Relaxed structures: WTiC2

Films of WTiC2 with (10-10) faces were cut to different thicknesses. Each has the bulk's composition, and bare surfaces. Indices refer to the conventional cell of the ordered crystal (R-3m). On the cubic axes of the simpler crystal in which Ti and W aren't told apart, (10-10) is of the type {211}. The in-plane lattice was held at the bulk's, and all atoms relaxed.

WTiC2 (R-3m), relaxed in PBE (VASP):
{"group": "R-3m", "cell": {"a": 3.069, "c": 15.124}, "sites": [["C", "6c", 0, 0, 0.2494], ["Ti", "3b", 0, 0, 0.5], ["W", "3a", 0, 0, 0]]}

The (10-10) surface of WTiC2 (R-3m), 3.5 Å film, relaxed in PBE (VASP):
16
Lattice="3.0694 0 0 0 15.1243 0 0 0 15.6582" pbc="T T F"
C 0 9.389 6.551
Ti 1.535 2.831 6.734
C 1.535 5.375 6.774
C 0 1.462 6.854
W 1.535 10.713 6.922
Ti 1.535 7.568 7.133
C 1.535 12.923 7.174
W 1.535 15.006 7.607
W 0 5.16 8.051
C 0 7.242 8.484
Ti 0 12.598 8.526
W 0 9.453 8.736
C 1.535 3.58 8.805
Ti 0 2.21 8.924
C 0 14.791 8.885
C 1.535 10.777 9.107

The (10-10) surface of WTiC2 (R-3m), 4.4 Å film, relaxed in PBE (VASP):
20
Lattice="3.0694 0 0 0 15.1243 0 0 0 16.5443" pbc="T T F"
C 1.535 6.155 6.579
C 1.535 13.941 6.584
W 1.535 10.064 6.698
Ti 1.535 2.519 6.846
Ti 0 12.793 7.124
W 0 5.164 7.316
C 0 1.338 7.449
C 0 8.867 7.389
C 1.535 11.351 8.11
W 1.535 0 8.272
Ti 1.535 7.562 8.272
C 1.535 3.773 8.434
C 0 13.787 9.096
C 0 6.257 9.155
W 0 9.961 9.228
Ti 0 2.331 9.42
Ti 1.535 12.605 9.698
W 1.535 5.06 9.846
C 1.535 1.183 9.96
C 1.535 8.97 9.965

The (10-10) surface of WTiC2 (R-3m), 5.3 Å film, relaxed in PBE (VASP):
24
Lattice="3.0694 0 0 0 15.1243 0 0 0 17.4304" pbc="T T F"
C 1.535 6.07 6.524
C 1.535 13.881 6.638
W 1.535 10.144 6.735
Ti 1.535 2.535 6.819
C 0 8.897 7.21
C 0 1.354 7.413
W 0 5.17 7.389
Ti 0 12.764 7.375
Ti 1.535 7.59 8.007
W 1.535 0.011 8.11
C 1.535 11.354 8.27
C 1.535 3.759 8.388
C 0 6.324 9.043
C 0 13.854 9.161
W 0 10.072 9.32
Ti 0 2.493 9.424
W 1.535 4.913 10.041
C 1.535 8.729 10.018
Ti 1.535 12.443 10.055
C 1.535 1.186 10.221
Ti 0 7.548 10.611
W 0 15.063 10.696
C 0 11.326 10.792
C 0 4.013 10.906
